Relaxed structures: LaAg3Ga

In LaAg3Ga, every Ga atom was replaced by Al, Si or Zn. Each began in the structure of LaAg3Ga, and the atoms and the lattice relaxed within its symmetry.

LaAg3Ga (Cm), relaxed in BEEF-vdW (VASP):
{"group": "Cm", "cell": {"a": 8.135, "b": 6.724, "c": 5.131, "beta": 126.95}, "sites": [["Ag", "2a", 0.1858, 0.5, 0.1964], ["Ag", "4b", 0.0019, 0.2971, 0.5061], ["Ga", "2a", 0.2935, 0, 0.7777], ["La", "2a", 0.0017, 0, 0.0018]]}

LaAg3Ga (Cm), relaxed in r2SCAN+SOC (our DFT code) (doubtful: it relaxed to a cell whose proportions differ from the given one's by over 8%):
{"group": "Cm", "cell": {"a": 7.459, "b": 6.547, "c": 5.31, "beta": 123.78}, "sites": [["Ag", "2a", 0.172, 0.5, 0.2207], ["Ag", "4b", 0.0049, 0.2902, 0.5179], ["Ga", "2a", 0.3014, 0, 0.7331], ["La", "2a", 0.0016, 0, 0.9984]]}

LaAg3Ga (Cm), relaxed in HSE06 (our DFT code):
{"group": "Cm", "cell": {"a": 7.772, "b": 6.619, "c": 5.156, "beta": 125.12}, "sites": [["Ag", "2a", 0.1804, 0.5, 0.2086], ["Ag", "4b", 0.0036, 0.2948, 0.5133], ["Ga", "2a", 0.2958, 0, 0.753], ["La", "2a", 0.0015, 0, 0.9997]]}

LaAg3Al (Cm), relaxed in BEEF-vdW (VASP):
{"group": "Cm", "cell": {"a": 7.968, "b": 6.669, "c": 5.196, "beta": 125.76}, "sites": [["Ag", "2a", 0.1819, 0.5, 0.2036], ["Ag", "4b", 0.0045, 0.294, 0.5134], ["Al", "2a", 0.298, 0, 0.7619], ["La", "2a", 0.4959, 0.5, 0.9957]]}

LaAg3Al (Cm), relaxed in r2SCAN+SOC (our DFT code) (doubtful: it relaxed to a cell whose proportions differ from the given one's by over 8%):
{"group": "Cm", "cell": {"a": 7.254, "b": 6.494, "c": 5.614, "beta": 123.83}, "sites": [["Ag", "2a", 0.1564, 0.5, 0.2291], ["Ag", "4b", 0.0063, 0.2802, 0.5186], ["Al", "2a", 0.3182, 0, 0.7234], ["La", "2a", 0.4977, 0.5, 0.9982]]}

LaAg3Al (Cm), relaxed in HSE06 (our DFT code):
{"group": "Cm", "cell": {"a": 7.734, "b": 6.609, "c": 5.206, "beta": 124.95}, "sites": [["Ag", "2a", 0.1789, 0.5, 0.2113], ["Ag", "4b", 0.0049, 0.293, 0.5153], ["Al", "2a", 0.3003, 0, 0.7502], ["La", "2a", 0.4958, 0.5, 0.996]]}

LaAg3Si (started in I4mm), relaxed in BEEF-vdW (VASP):
{"group": "Cm", "cell": {"a": 6.205, "b": 6.205, "c": 6.537, "beta": 118.28}, "sites": [["Ag", "2a", 0.3951, 0, 0.7943], ["Ag", "4b", 0.4874, 0.25, 0.4783], ["La", "2a", 0.014, 0, 0.0318], ["Si", "2a", 0.113, 0.5, 0.2292]]}

LaAg3Si (started in I4mm), relaxed in r2SCAN+SOC (our DFT code):
{"group": "Cm", "cell": {"a": 6.273, "b": 6.271, "c": 6.239, "beta": 120.13}, "sites": [["Ag", "2a", 0.1037, 0.5, 0.2103], ["Ag", "4b", 0.0081, 0.2502, 0.52], ["La", "2a", 0.4895, 0.5, 0.9824], ["Si", "2a", 0.3754, 0, 0.7553]]}

LaAg3Zn (Cm), relaxed in BEEF-vdW (VASP):
{"group": "Cm", "cell": {"a": 8.195, "b": 6.711, "c": 5.123, "beta": 127.45}, "sites": [["Ag", "2a", 0.3137, 0, 0.8071], ["Ag", "4b", 0.4958, 0.203, 0.4939], ["La", "2a", 0.0034, 0, 0.0042], ["Zn", "2a", 0.2064, 0.5, 0.2192]]}

LaAg3Zn (Cm), relaxed in r2SCAN+SOC (our DFT code):
{"group": "Cm", "cell": {"a": 7.742, "b": 6.452, "c": 5.174, "beta": 124.64}, "sites": [["Ag", "2a", 0.1766, 0.5, 0.2147], ["Ag", "4b", 0.006, 0.2911, 0.5176], ["La", "2a", 0.496, 0.5, 0.9976], ["Zn", "2a", 0.3002, 0, 0.7406]]}

LaAg3Si (Cm), held on the lattice of LaAg3Ga, relaxed in PBEsol (our DFT code):
{"group": "Cm", "cell": {"a": 7.68, "b": 6.512, "c": 5.037, "beta": 125.23}, "sites": [["Ag", "2a", 0.1735, 0.5, 0.1967], ["Ag", "4b", 0.0055, 0.2912, 0.5212], ["La", "2a", 0.0024, 0, 0.0014], ["Si", "2a", 0.298, 0, 0.7474]]}

LaAg3Si (Cm), held on the lattice of LaAg3Ga, relaxed in BEEF-vdW (VASP):
{"group": "Cm", "cell": {"a": 8.162, "b": 6.725, "c": 5.126, "beta": 127.17}, "sites": [["Ag", "2a", 0.1774, 0.5, 0.1856], ["Ag", "4b", 0.0027, 0.2926, 0.5096], ["La", "2a", 0.0069, 0, 0.0068], ["Si", "2a", 0.2951, 0, 0.7764]]}

LaAg3Si (Cm), held on the lattice of LaAg3Ga, relaxed in r2SCAN+SOC (our DFT code) (doubtful: it relaxed to a cell whose proportions differ from the given one's by over 8%):
{"group": "Cm", "cell": {"a": 7.458, "b": 6.547, "c": 5.311, "beta": 123.79}, "sites": [["Ag", "2a", 0.1596, 0.5, 0.2072], ["Ag", "4b", 0.0078, 0.2842, 0.528], ["La", "2a", 0.0056, 0, 0.0051], ["Si", "2a", 0.3039, 0, 0.7198]]}

LaAg3Si (Cm), held on the lattice of LaAg3Ga, relaxed in HSE06 (our DFT code):
{"group": "Cm", "cell": {"a": 7.752, "b": 6.621, "c": 5.164, "beta": 125.01}, "sites": [["Ag", "2a", 0.1699, 0.5, 0.1955], ["Ag", "4b", 0.0051, 0.2891, 0.5232], ["La", "2a", 0.0065, 0, 0.005], ["Si", "2a", 0.2982, 0, 0.741]]}
